Relaxed structures: CrSBr

In CrSBr, every Cr atom was replaced by Co, Ni or Bi. Each began in the structure of CrSBr, and the atoms and the lattice relaxed within its symmetry.

BiSBr (Pmmn), relaxed in rev-vdW-DF2 (VASP):
{"group": "Pmmn", "origin": 2, "cell": {"a": 4.135, "b": 5.594, "c": 7.925}, "sites": [["Bi", "2b", 0.25, 0.75, 0.8542], ["Br", "2a", 0.25, 0.25, 0.4047], ["S", "2a", 0.25, 0.25, 0.9042]]}

NiSBr (Pmmn), held on the lattice of CrSBr, relaxed in rev-vdW-DF2 (VASP):
{"group": "Pmmn", "origin": 2, "cell": {"a": 3.522, "b": 4.708, "c": 7.977}, "sites": [["Br", "2a", 0.25, 0.25, 0.3284], ["Ni", "2b", 0.25, 0.75, 0.8829], ["S", "2a", 0.25, 0.25, 0.9358]]}
